Relaxed structures: Cs2PtCl2Br2

In Cs2PtCl2Br2, every Cl atom was replaced by F or I. Each began in the structure of Cs2PtCl2Br2, and the atoms and the lattice relaxed within its symmetry.

Cs2PtCl2Br2 (Pmm2), relaxed in LAK (VASP):
{"group": "Pmm2", "cell": {"a": 4.821, "b": 7.569, "c": 7.559}, "sites": [["Br", "2h", 0.5, 0.2321, 0.7131], ["Cl", "2h", 0.5, 0.2198, 0.2612], ["Cs", "1a", 0, 0, 0.0007], ["Cs", "1b", 0, 0.5, 0.4583], ["Pt", "1c", 0.5, 0, 0.4832]]}

Cs2PtCl2Br2 (Pmm2), relaxed in TM (VASP):
{"group": "Pmm2", "cell": {"a": 4.789, "b": 7.454, "c": 7.44}, "sites": [["Br", "2h", 0.5, 0.2322, 0.7133], ["Cl", "2h", 0.5, 0.2205, 0.2604], ["Cs", "1a", 0, 0, 0.0004], ["Cs", "1b", 0, 0.5, 0.4612], ["Pt", "1c", 0.5, 0, 0.482]]}

Cs2PtF2Br2 (Pmm2), relaxed in PBEsol (our DFT code):
{"group": "Pmm2", "cell": {"a": 4.315, "b": 7.056, "c": 7.075}, "sites": [["Br", "2h", 0.5, 0.2432, 0.7121], ["Cs", "1a", 0, 0, 0.0463], ["Cs", "1b", 0, 0.5, 0.3964], ["F", "2h", 0.5, 0.2005, 0.2725], ["Pt", "1c", 0.5, 0, 0.479]]}

Cs2PtF2Br2 (Pmm2), relaxed in HSE06 (VASP):
{"group": "Pmm2", "cell": {"a": 4.416, "b": 7.233, "c": 7.223}, "sites": [["Br", "2h", 0.5, 0.2391, 0.7087], ["Cs", "1a", 0, 0, 0.0441], ["Cs", "1b", 0, 0.5, 0.3967], ["F", "2h", 0.5, 0.1954, 0.2766], ["Pt", "1c", 0.5, 0, 0.4795]]}

Cs2PtI2Br2 (Pmm2), relaxed in r2SCAN (our DFT code):
{"group": "Pmm2", "cell": {"a": 5.069, "b": 8.058, "c": 8.036}, "sites": [["Br", "2h", 0.5, 0.2173, 0.7063], ["Cs", "1a", 0, 0, 0.9593], ["Cs", "1b", 0, 0.5, 0.5161], ["I", "2h", 0.5, 0.2299, 0.2584], ["Pt", "1c", 0.5, 0, 0.4863]]}

Cs2PtI2Br2 (Pmm2), relaxed in LAK (VASP):
{"group": "Pmm2", "cell": {"a": 5.051, "b": 8.048, "c": 8.033}, "sites": [["Br", "2h", 0.5, 0.2217, 0.7095], ["Cs", "1a", 0, 0, 0.9567], ["Cs", "1b", 0, 0.5, 0.5207], ["I", "2h", 0.5, 0.2322, 0.2552], ["Pt", "1c", 0.5, 0, 0.4842]]}

Cs2PtI2Br2 (Pmm2), relaxed in TM (VASP):
{"group": "Pmm2", "cell": {"a": 4.995, "b": 7.918, "c": 7.89}, "sites": [["Br", "2h", 0.5, 0.2213, 0.7098], ["Cs", "1a", 0, 0, 0.9591], ["Cs", "1b", 0, 0.5, 0.5154], ["I", "2h", 0.5, 0.2323, 0.2552], ["Pt", "1c", 0.5, 0, 0.4866]]}
